Relaxed structures: In4Se3S2

The amount of Sb in In4Se3S2 was varied, by putting it in place of one Se atom (5-fold site) in cells of 27 and 18 atoms. In each cell the atoms and the lattice relaxed.

In4Se3S2 (C2/m), relaxed in HSE06:
{"group": "C2/m", "cell": {"a": 13.419, "b": 3.939, "c": 9.83, "beta": 120.78}, "sites": [["In", "4i", 0.1003, 0.5, 0.894], ["In", "4i", 0.2066, 0, 0.3179], ["S", "4i", 0.1151, 0.5, 0.3888], ["Se", "2a", 0, 0, 0], ["Se", "4i", 0.1947, 0, 0.794]]}

In4Se3S2 (C2/m), relaxed in HISS:
{"group": "C2/m", "cell": {"a": 13.365, "b": 3.912, "c": 9.785, "beta": 120.63}, "sites": [["In", "4i", 0.0988, 0.5, 0.8921], ["In", "4i", 0.2082, 0, 0.3182], ["S", "4i", 0.1166, 0.5, 0.3882], ["Se", "2a", 0, 0, 0], ["Se", "4i", 0.1946, 0, 0.7945]]}

Sb substituting for Se (5-fold site) in In4Se3S2 (C2/m), 11.1% Sb, relaxed in r2SCAN:
27
Lattice="6.7401 -5.9506 -0.0371 6.7401 5.9506 -0.0371 -5.2153 0 8.4959" pbc="T T T"
Se 6.698 -1.984 -0.023
Se 0.062 0.013 0.019
Se 6.802 1.971 -0.018
In 4.794 3.967 0.834
In 4.839 -3.959 0.872
In 4.839 -0.008 0.872
Se 3.022 -1.984 1.738
Se 9.826 0.03 1.769
Se 3.085 1.954 1.806
In 7.926 -1.984 2.631
In 7.88 1.987 2.636
In 1.14 -0.004 2.673
S 6.297 -3.963 3.193
S 6.297 -0.004 3.193
S 6.235 3.967 3.157
S 1.927 -3.943 5.183
S 1.927 -0.024 5.183
S 2.106 3.967 5.166
In 7.17 -0.017 5.709
In 0.43 2.001 5.746
In 0.289 -1.984 5.778
Sb 5.198 -1.984 6.588
Se 5.183 2.026 6.718
Se -1.557 -0.043 6.755
In 3.439 3.967 7.547
In 3.403 -3.995 7.632
In 3.403 0.028 7.632

Sb substituting for Se (5-fold site) in In4Se3S2 (C2/m), 11.1% Sb, relaxed in PBEsol:
27
Lattice="6.6714 -5.9131 -0.0392 6.6714 5.9131 -0.0392 -5.1652 0 8.4189" pbc="T T T"
Se 6.637 -1.971 -0.022
Se 0.049 0.011 0.014
Se 6.72 1.96 -0.025
In 4.781 -3.938 0.845
In 4.781 -0.005 0.845
In 4.723 3.942 0.767
Se 2.995 -1.971 1.728
Se 9.717 0.027 1.765
Se 3.046 1.944 1.805
In 7.795 -1.971 2.609
In 7.775 1.976 2.618
In 1.103 -0.005 2.657
S 6.139 3.942 3.134
S 6.184 -3.943 3.176
S 6.184 0.001 3.176
S 1.959 -3.916 5.132
S 1.959 -0.026 5.132
S 2.114 3.942 5.104
In 0.318 -1.971 5.716
In 7.131 -0.012 5.667
In 0.46 1.983 5.706
Sb 5.1 -1.971 6.433
Se 5.142 1.998 6.644
Se -1.53 -0.027 6.683
In 3.419 3.942 7.497
In 3.386 -3.968 7.601
In 3.386 0.026 7.601

Sb substituting for Se (5-fold site) in In4Se3S2 (C2/m), 11.1% Sb, relaxed in HSE06:
27
Lattice="6.7498 -5.9312 -0.029 6.7498 5.9312 -0.029 -5.2125 0 8.5088" pbc="T T T"
Se 6.702 -1.977 -0.019
Se 0.071 0.009 0.025
Se 6.821 1.968 -0.004
In 4.804 3.954 0.847
In 4.847 -3.944 0.866
In 4.847 -0.01 0.866
Se 3.015 -1.977 1.737
Se 9.853 0.027 1.783
Se 3.103 1.95 1.812
In 7.963 -1.977 2.65
In 1.14 -0.007 2.683
In 7.89 1.984 2.654
S 6.341 -3.941 3.198
S 6.341 -0.013 3.198
S 6.255 3.954 3.16
S 1.902 -3.921 5.194
S 1.902 -0.033 5.194
S 2.102 3.954 5.193
In 7.185 -0.021 5.714
In 0.435 1.999 5.743
In 0.276 -1.977 5.787
Sb 5.236 -1.977 6.637
Se 5.187 2.029 6.744
Se -1.563 -0.052 6.773
In 3.45 3.954 7.578
In 3.419 -3.976 7.67
In 3.419 0.022 7.67

Sb substituting for Se (5-fold site) in In4Se3S2 (C2/m), 11.1% Sb, relaxed in HISS:
27
Lattice="6.7268 -5.8958 -0.0253 6.7268 5.8958 -0.0253 -5.1902 0 8.4799" pbc="T T T"
Se 6.667 -1.965 -0.023
Se 0.084 0.013 0.032
Se 6.81 1.953 0.006
In 4.834 -3.921 0.872
In 4.834 -0.009 0.872
In 4.804 3.931 0.9
Se 3.001 -1.965 1.733
Se 9.831 0.022 1.777
Se 3.104 1.943 1.803
In 7.972 -1.965 2.645
In 7.883 1.974 2.646
In 1.156 -0.009 2.671
S 6.254 3.931 3.145
S 6.355 -3.914 3.18
S 6.355 -0.017 3.18
S 1.864 -3.898 5.185
S 1.864 -0.033 5.185
S 2.079 3.931 5.192
In 7.136 -0.026 5.68
In 0.41 1.991 5.705
In 0.254 -1.965 5.779
Sb 5.259 -1.965 6.691
Se -1.568 -0.062 6.75
Se 5.159 2.027 6.724
In 3.426 3.931 7.541
In 3.394 -3.951 7.614
In 3.394 0.02 7.614

Sb substituting for Se (5-fold site) in In4Se3S2 (C2/m), 16.7% Sb, relaxed in r2SCAN:
18
Lattice="-6.7405 -2.0002 0.0927 0.0012 -8.005 -0.0109 1.4513 2.0127 8.4166" pbc="T T T"
Se -6.729 -9.973 0.126
Se -6.658 -6.032 0.086
In -1.919 -6.022 0.92
In -1.956 -1.97 0.891
Se -3.667 -7.972 1.891
Se -3.69 -4.044 1.85
In -5.609 -5.994 2.732
In -5.629 -2 2.731
S -0.529 -2.02 3.123
S -0.485 -5.982 3.19
S -4.861 -5.976 5.242
S -4.743 -2.016 5.178
In 0.37 -6.017 5.733
In 0.315 -1.982 5.721
Sb -1.641 0.023 6.617
Se -1.595 -3.987 6.789
In -3.389 -2.036 7.643
In -3.367 -5.946 7.693

Sb substituting for Se (5-fold site) in In4Se3S2 (C2/m), 16.7% Sb, relaxed in PBEsol:
18
Lattice="-6.6643 -1.9841 0.0865 0.0007 -7.9391 -0.0101 1.4421 1.9955 8.3563" pbc="T T T"
Se -6.652 -9.894 0.115
In -1.947 -1.961 0.829
In -1.904 -5.972 0.901
Se -3.65 -4.004 1.847
Se -3.632 -7.914 1.887
In -5.57 -5.946 2.715
In -5.59 -1.988 2.725
S -0.557 -2.002 3.113
S -0.517 -5.937 3.188
S -4.642 -1.994 5.143
S -4.744 -5.928 5.195
In 0.409 -5.961 5.704
In 0.351 -1.968 5.677
Sb -1.648 0.024 6.487
Se -1.563 -3.957 6.724
In -3.328 -2.018 7.624
In -3.31 -5.901 7.669
Se -5.164 -3.983 8.432

Sb substituting for Se (5-fold site) in In4Se3S2 (C2/m), 16.7% Sb, relaxed in HSE06:
18
Lattice="-6.7396 -1.9973 0.0966 0.0021 -7.9967 -0.0132 1.4454 2.0128 8.4234" pbc="T T T"
Se -6.724 -9.959 0.132
Se -6.642 -6.032 0.089
In -1.919 -6.018 0.91
In -1.961 -1.958 0.897
Se -3.658 -7.958 1.897
Se -3.687 -4.051 1.854
In -5.619 -5.982 2.738
In -5.647 -1.997 2.733
S -0.53 -2.018 3.104
S -0.479 -5.973 3.17
S -4.893 -5.971 5.237
S -4.76 -2.008 5.162
In 0.366 -6.018 5.724
In 0.316 -1.97 5.725
Sb -1.642 0.027 6.642
Se -1.597 -3.981 6.814
In -3.355 -5.935 7.727
In -3.382 -2.035 7.672

Sb substituting for Se (5-fold site) in In4Se3S2 (C2/m), 16.7% Sb, relaxed in HISS:
18
Lattice="-6.7125 -1.9863 0.0986 0.0049 -7.9617 -0.015 1.4353 2.0055 8.3806" pbc="T T T"
Se -6.694 -9.912 0.139
Se -6.597 -6.011 0.089
In -1.907 -5.991 0.91
In -1.956 -1.939 0.928
Se -3.668 -4.041 1.843
Se -3.633 -7.919 1.886
In -5.583 -5.95 2.725
In -5.617 -1.982 2.714
S -0.457 -5.942 3.142
S -0.514 -2.011 3.078
S -4.764 -1.998 5.13
S -4.902 -5.942 5.214
In 0.345 -5.994 5.682
In 0.295 -1.959 5.695
Sb -1.622 0.028 6.652
Se -1.595 -3.961 6.786
In -3.379 -2.026 7.61
In -3.349 -5.905 7.666
